Relaxed structures: ZrCoH3

Biaxial strain was applied to ZrCoH3 in the (001) plane. Positive strain is tensile. Indices refer to the conventional cell of the ordered crystal (Cmcm). The atoms and the rest of the lattice relaxed, so that the only stress is the imposed one.

ZrCoH3 (Cmcm), -1.5% biaxial strain in the (001) plane, spin-polarized, relaxed in PBE (GPAW):
{"group": "Cmcm", "cell": {"a": 3.483, "b": 10.218, "c": 4.376}, "sites": [["Co", "4c", 0, 0.0741, 0.75], ["H", "4c", 0, 0.4239, 0.25], ["H", "8f", 0, 0.1882, 0.0061], ["Zr", "4c", 0, 0.3658, 0.75]]}

ZrCoH3 (Cmcm), +1.5% biaxial strain in the (001) plane, spin-polarized, relaxed in PBE (GPAW):
{"group": "Cmcm", "cell": {"a": 3.59, "b": 10.529, "c": 4.253}, "sites": [["Co", "4c", 0, 0.0745, 0.75], ["H", "4c", 0, 0.427, 0.25], ["H", "8f", 0, 0.1877, 0.0062], ["Zr", "4c", 0, 0.3672, 0.75]]}

ZrCoH3 (Cmcm), +3% biaxial strain in the (001) plane, other dimensions held, spin-polarized, relaxed in PBE (GPAW):
{"group": "Cmcm", "cell": {"a": 3.643, "b": 10.685, "c": 4.312}, "sites": [["Co", "4c", 0, 0.075, 0.75], ["H", "4c", 0, 0.4272, 0.25], ["H", "8f", 0, 0.1868, 0.0047], ["Zr", "4c", 0, 0.3686, 0.75]]}
